Computed properties of Fe6PtPdNi2 (P4mm)

The starting structure is that of Fe3Ni2 (P4/mmm), with 1/4 of the Ni replaced by Pt and 1/4 of the Ni replaced by Pd in one ordered arrangement.

Method
Our DFT code relaxed the cell in PBEsol, with our DFT code's soft PAW datasets, plane waves to 420 eV, Gaussian smearing of 0.1 eV. That geometry also served for MVS (VASP) and r2SCAN (Quantum ESPRESSO). A copy was also relaxed with the machine-learned potential MACE-MPA-0.

Computing times, on virtual CPUs of a shared AMD EPYC server
Method | k-points | One run
PBEsol (our DFT code) | 12×12×2 | 2.5 min on 1 CPU
MVS (VASP) | 12×12×2 | not given
r2SCAN (Quantum ESPRESSO) | 12×12×2 | not given
HSE06 (our DFT code) | 11×11×2 | 1.7 min on 12 CPUs
MACE-MPA-0 | n/a | under 1 s on 1 CPU
PBEsol+DMFT (w2dynamics) | 16×16×2 | not given
One run is the wall time to compute the 10-atom cell from scratch, at fixed geometry with those k-points, plus any analysis of its bands, orbitals and charges, which differs between methods. DMFT's k-points and times are for primitive cells, which can have fewer atoms, and one run covers its bands and all the iterations of its loop.

MVS is the meta-GGA “made very simple”, a forerunner of SCAN. The density of states is a broadened average over interpolated bands, and can be 20% or more from the value at the Fermi level itself. Bulk Fe6PtPdNi2 was computed with parallel spins. At its relaxed geometry under PBEsol, the lower of two antiparallel starts ends within 15 meV per magnetic atom, so the true order is left open.

Structure
The crystal is tetragonal (P4mm). Its primitive cell in extended XYZ format, in Å:
10
Lattice="2.6493 0 0 0 2.6493 0 0 0 17.0771" pbc="T T T"
Fe 0 0 15.429
Fe 0 0 1.439
Fe 0 0 5.173
Fe 0 0 8.442
Fe 0 0 12.203
Fe 1.325 1.325 16.958
Ni 1.325 1.325 6.799
Ni 1.325 1.325 13.863
Pd 1.325 1.325 3.293
Pt 1.325 1.325 10.326

Stability
At 0 K, PBEsol finds no imaginary vibration at the zone centre.

Properties
Property | Method and value
Formation energy (eV/atom) | PBEsol gives −0.008, MACE-MPA-0 gives −0.029
Bulk modulus (GPa) | PBEsol gives 204, MACE-MPA-0 gives 161
Density of states within 0.4 eV of E_F (states/eV per atom) | PBEsol gives 0.94, MVS gives 0.70, r2SCAN gives 0.63
Shear modulus (GPa) | PBEsol gives 84, MACE-MPA-0 gives 57

The hybrid HSE06 in our DFT code disagrees on the formation energy, giving −0.257 eV/atom.